Trigonal Ca4HgSe5 from first principles

This crystal was built from Ca4MgSe5 (R-3m) by replacing Mg by Hg.

We optimised the atoms and lattice with plane-wave r2SCAN in VASP, keeping the symmetry. We then ran the hybrid HSE06 (VASP) on the result. For comparison we relaxed it with PBEsol (VASP) and the machine-learned potential MACE-MPA-0.

Computing times, on virtual CPUs of a shared Intel Xeon server
Method | k-points | One run
r2SCAN (VASP) | 10×10×10 | 4 min on 16 CPUs
PBEsol (VASP) | 10×10×10 | 2.2 min on 12 CPUs
r2SCAN-L (VASP) | 10×10×10 | 2.9 min on 8 CPUs
mBJ (VASP) | 10×10×10 | 3.8 min on 8 CPUs
HSE06 (VASP) | 5×5×5 | 47 min on 16 CPUs
MACE-MPA-0 | n/a | under 1 s on 1 CPU
One run is the wall time to compute the 10-atom cell from scratch, at fixed geometry with those k-points, plus any analysis of its bands, orbitals and charges, which differs between methods.

A machine-learned potential finds that this structure, once disturbed, distorts and gains at least 24 meV per atom. Spin-orbit coupling is left out of the properties listed below, though the crystal holds Hg.

The crystal is trigonal (R-3m). Its primitive cell in extended XYZ format, in Å:
10
Lattice="-4.2 0 0 2.1 -3.6373 0 2.1 1.2124 16.9184" pbc="T T T"
Hg 0 0 0
Ca 0 0 10.175
Ca 0 -2.425 6.743
Ca -2.1 -1.212 3.31
Ca 2.1 -1.212 13.608
Se 2.1 -1.212 8.459
Se 0 0 5.027
Se 0 -2.425 11.892
Se 0 0 15.32
Se 0 -2.425 1.599

Ca has 6 Se at 2.97 Å; Hg has 6 Se at 2.90 Å.

Property | r2SCAN | HSE06 | PBEsol | MACE-MPA-0
Band gap (eV) | 1.69 | 2.20 | 1.37 | n/a
Formation energy (eV/atom) | −1.842 | n/a | −1.615 | −1.610
Volume per atom (Å³) | 25.85 | n/a | 24.99 | 26.45
Harmonic-mean electron mass (m_e) | 0.814 | n/a | 0.628 | n/a
Harmonic-mean hole mass (m_e) | 0.50 | n/a | 0.42 | n/a

In r2SCAN the gap is indirect; the valence edge is mainly Se p; the conduction edge is mainly Hg s and Se p.

At 0 K, MACE-MPA-0 finds it unstable against strain.